Trigonal W3Ru2 from first principles

This crystal was built from Mo3Co2 (R-3m; itself made from Mo by substitution) by replacing Co by Ru, then replacing Mo by W.

We optimised the atoms and lattice with plane-wave r2SCAN in our DFT code, keeping the symmetry. We then ran the hybrid HSE06 (our DFT code) on the result. For comparison we relaxed it with PBEsol (our DFT code).

Computing times, on virtual CPUs of a shared AMD EPYC server
Method | k-points | One run
r2SCAN (our DFT code) | 15×15×15 | 2.3 min on 1 CPU
r2SCAN (VASP) | 15×15×15 | not given
PBEsol (our DFT code) | 15×15×15 | 69 s on 1 CPU
LAK (VASP) | 15×15×15 | not given
MS-B86bl (VASP) | 15×15×15 | not given
HSE06 (our DFT code) | 12×12×12 | 60 s on 16 CPUs
HISS (our DFT code) | 12×12×12 | 83 s on 16 CPUs
RPA@r2SCAN (VASP) | n/a | not given
One run is the wall time to compute the 5-atom cell from scratch, at fixed geometry with those k-points, plus any analysis of its bands, orbitals and charges, which differs between methods. The RPA's time for a cell covers about twenty starts of its program, on the primitive cell and several k-meshes, which count as one run.

A machine-learned potential finds that this structure, once disturbed, distorts and gains at least 163 meV per atom. HSE06 tends to make a metal's bands too wide and its moments too large, so a GGA is often nearer to measurement. The density of states is a broadened average over interpolated bands, and can be 20% or more from the value at the Fermi level itself.

data_W3Ru2
_symmetry_space_group_name_H-M 'R-3m'
_symmetry_Int_Tables_number 166
_cell_length_a 2.766
_cell_length_b 2.766
_cell_length_c 34.404
_cell_angle_alpha 90
_cell_angle_beta 90
_cell_angle_gamma 120
loop_
_atom_site_label
_atom_site_fract_x
_atom_site_fract_y
_atom_site_fract_z
Ru1 0 0 0.2996
W1 0 0 0.0952
W2 0 0 0.5

Formation energy (eV/atom): r2SCAN gives 0.281, PBEsol gives 0.253
Volume per atom (Å³): r2SCAN gives 15.20, PBEsol gives 14.99
Density of states at E_F (states/eV per atom): r2SCAN gives 0.67, HSE06 gives 0.54, PBEsol gives 0.71
Highest phonon at Γ (cm⁻¹): PBEsol gives 238

It has no band gap in r2SCAN, and the states at the Fermi level are mainly W d and Ru d. It has none in HSE06 or HISS either. The machine-learned potential MACE-MPA-0 disagrees on the highest TO phonon at Γ, giving 173 cm⁻¹.

At 0 K, PBEsol finds it unstable against strain. In r2SCAN it is unstable against its elements. The RPA's numerical error is about 5 meV per atom in a crystal with a clear gap and 15 in one without, or at times three times that, so it doesn't resolve smaller differences. In RPA@r2SCAN (VASP), at the r2SCAN geometry, this crystal's formation energy from the elements is 0.293 eV/atom.